Relaxed structures: Sc8TeS3

In Sc8TeS3, every S atom was replaced by O or Se. Each began in the structure of Sc8TeS3, and the atoms and the lattice relaxed within its symmetry.

Sc8TeS3 (I4mm), relaxed in r2SCAN (VASP):
{"group": "I4mm", "cell": {"a": 5.357, "c": 18.297}, "sites": [["S", "2a", 0, 0, 0.433], ["S", "4b", 0, 0.5, 0.0673], ["Sc", "2a", 0, 0, 0.1024], ["Sc", "2a", 0, 0, 0.2923], ["Sc", "2a", 0, 0, 0.583], ["Sc", "2a", 0, 0, 0.7862], ["Sc", "4b", 0, 0.5, 0.2071], ["Sc", "4b", 0, 0.5, 0.4047], ["Te", "2a", 0, 0, 0.9451]]}

Sc8TeO3 (I4mm), unstable to distortion according to a learned potential, relaxed in PBEsol (VASP):
{"group": "I4mm", "cell": {"a": 4.381, "c": 23.25}, "sites": [["O", "2a", 0, 0, 0.4812], ["O", "4b", 0, 0.5, 0.0712], ["Sc", "2a", 0, 0, 0.0755], ["Sc", "2a", 0, 0, 0.2784], ["Sc", "2a", 0, 0, 0.5745], ["Sc", "2a", 0, 0, 0.7632], ["Sc", "4b", 0, 0.5, 0.1746], ["Sc", "4b", 0, 0.5, 0.4748], ["Te", "2a", 0, 0, 0.8861]]}

Sc8TeSe3 (I4mm), relaxed in PBEsol (VASP):
{"group": "I4mm", "cell": {"a": 5.39, "c": 18.379}, "sites": [["Sc", "2a", 0, 0, 0.1041], ["Sc", "2a", 0, 0, 0.29], ["Sc", "2a", 0, 0, 0.5924], ["Sc", "2a", 0, 0, 0.7863], ["Sc", "4b", 0, 0.5, 0.2099], ["Sc", "4b", 0, 0.5, 0.3997], ["Se", "2a", 0, 0, 0.4357], ["Se", "4b", 0, 0.5, 0.0641], ["Te", "2a", 0, 0, 0.9442]]}

Sc8TeSe3 (I4mm), held on the lattice of Sc8TeS3, relaxed in r2SCAN (VASP):
{"group": "I4mm", "cell": {"a": 5.357, "c": 18.296}, "sites": [["Sc", "2a", 0, 0, 0.1044], ["Sc", "2a", 0, 0, 0.2893], ["Sc", "2a", 0, 0, 0.5946], ["Sc", "2a", 0, 0, 0.7851], ["Sc", "4b", 0, 0.5, 0.2108], ["Sc", "4b", 0, 0.5, 0.3982], ["Se", "2a", 0, 0, 0.4355], ["Se", "4b", 0, 0.5, 0.0648], ["Te", "2a", 0, 0, 0.9434]]}

Sc8TeSe3 (I4mm), held on the lattice of Sc8TeS3, relaxed in PBEsol (VASP):
{"group": "I4mm", "cell": {"a": 5.295, "c": 18.022}, "sites": [["Sc", "2a", 0, 0, 0.105], ["Sc", "2a", 0, 0, 0.2897], ["Sc", "2a", 0, 0, 0.5933], ["Sc", "2a", 0, 0, 0.7857], ["Sc", "4b", 0, 0.5, 0.2103], ["Sc", "4b", 0, 0.5, 0.3993], ["Se", "2a", 0, 0, 0.4367], ["Se", "4b", 0, 0.5, 0.0628], ["Te", "2a", 0, 0, 0.945]]}
